Relaxed structures: FeCoO2

Films of FeCoO2 with (110) faces were cut to different thicknesses. Each has the bulk's composition, and bare surfaces. Indices refer to the conventional cell of the ordered crystal (P4/mmm). On the cubic axes of the simpler crystal in which Fe and Co aren't told apart, (110) is of the type {100}. The in-plane lattice was held at the bulk's, and all atoms relaxed.

The (110) surface of FeCoO2 (P4/mmm), 4.2 Å film, spin-polarized, not the ground state, relaxed in PBEsol (VASP):
8
Lattice="4.1881 0 0 0 4.2279 0 0 0 15.114" pbc="T T F"
O 0 0 6.379
O 2.094 2.114 6.433
Fe 2.094 0 6.622
Co 0 2.114 6.718
Co 0 0 8.396
Fe 2.094 2.114 8.492
O 2.094 0 8.681
O 0 2.114 8.735

The (110) surface of FeCoO2 (P4/mmm), 6.3 Å film, spin-polarized, not the ground state, relaxed in PBEsol (VASP):
12
Lattice="4.1881 0 0 0 4.2279 0 0 0 17.228" pbc="T T F"
O 2.094 2.114 6.445
O 0 0 6.46
Fe 2.094 0 6.59
Co 0 2.114 6.571
Co 0 0 8.614
O 2.094 0 8.614
O 0 2.114 8.614
Fe 2.094 2.114 8.614
Fe 2.094 0 10.638
Co 0 2.114 10.657
O 0 0 10.768
O 2.094 2.114 10.783

The (110) surface of FeCoO2 (P4/mmm), 8.5 Å film, spin-polarized, not the ground state, relaxed in PBEsol (VASP):
16
Lattice="4.1881 0 0 0 4.2279 0 0 0 19.3421" pbc="T T F"
O 0 0 6.384
O 2.094 2.114 6.415
Fe 2.094 0 6.602
Co 0 2.114 6.687
Co 0 0 8.439
Fe 2.094 2.114 8.505
O 2.094 0 8.663
O 0 2.114 8.711
O 0 0 10.631
O 2.094 2.114 10.679
Fe 2.094 0 10.837
Co 0 2.114 10.903
Co 0 0 12.655
Fe 2.094 2.114 12.74
O 2.094 0 12.928
O 0 2.114 12.958
